K2EuSb5 (Cmc21)

The starting structure is that of K2BaAs5 (Cmc21), with Ba replaced by Eu, and As replaced by Sb.

Method
VASP relaxed the atoms and the lattice in PBE+U, with PBE PAW potentials (K_sv, Sb, Eu), a 520 eV cutoff, Gaussian smearing of 0.1 eV, U = 6 eV on Eu f and 4×4×2 k-points along the computed cell's own vectors. The spins are collinear and spin–orbit coupling is left out, so no moment has an orbital part. An atom's moment is the part within a sphere round it, so the atoms' moments needn't add up to the cell's. In a test, a search of spin orders like the one below ended with antiparallel spins for three in four known antiferromagnets, and with parallel ones for seven in eight ferromagnets.

Computing times, on virtual CPUs of a shared server
Method | k-points | Work | Runs | Total CPU time
PBE+U (VASP) | 4×4×2 | 1 cell of 16 atoms, relaxed | 11 | 6.4 h
A total includes any relaxation, mostly from another method's geometry, and further runs for band edges, spin states, other properties or references, whose cells and meshes can differ.

The PBE+U formation energy is against the pure elements, each relaxed by the same method, and has no fitted corrections. In a test on known compounds, such values lay typically 0.05 eV per atom from measured enthalpies, and over 0.18 in one case of ten. It doesn't show whether the crystal is stable against other compounds.

Structure
The crystal is orthorhombic (Cmc21). Its 16-atom cell in fractional coordinates:
a, b, c = 7.055, 7.055, 12.033 Å; α, β, γ = 90°, 90°, 103.3°
K 0.2292 0.7708 0.1643
K 0.7708 0.2292 0.6643
K 0.1573 0.8427 0.7661
K 0.8427 0.1573 0.2661
Sb 0.3663 0.3054 0.227
Sb 0.6337 0.6946 0.727
Sb 0.3054 0.3663 0.727
Sb 0.6946 0.6337 0.227
Sb 0.0371 0.9629 0.4996
Sb 0.9629 0.0371 0.9996
Sb 0.427 0.1002 0.4284
Sb 0.573 0.8998 0.9284
Sb 0.1002 0.427 0.9284
Sb 0.8998 0.573 0.4284
Eu 0.4029 0.5971 0.4642
Eu 0.5971 0.4029 0.9642

Spin moments in μB, in the same order of atoms:
PBE+U: 0.00 0.00 0.00 0.00 0.00 0.00 0.00 0.00 0.00 0.00 −0.01 0.01 0.01 −0.01 6.74 −6.74

Results
Property | Method and value
Net spin moment of the 16-atom cell | PBE+U gives 0.00 μB
Formation energy | PBE+U gives −0.420 eV/atom
Volume | PBE+U gives 36.43 Å³ per atom

In PBE+U the state given has antiparallel spins that cancel, and no gap or one of under 0.1 eV. Its spins started with sizes of 7 μB on Eu. The crystal was first relaxed from a start with parallel spins, and one other pattern of signs was then tried at that geometry. That lay 2 meV per atom of Eu below the first state, so it was relaxed in its turn and is the one given. The first had parallel spins, with a net moment of 14.07 μB for this cell. So small a difference leaves the true order open. The relaxation kept the symmetry of the atoms and their starting spins. Any distortions of under 0.02 Å were then averaged out.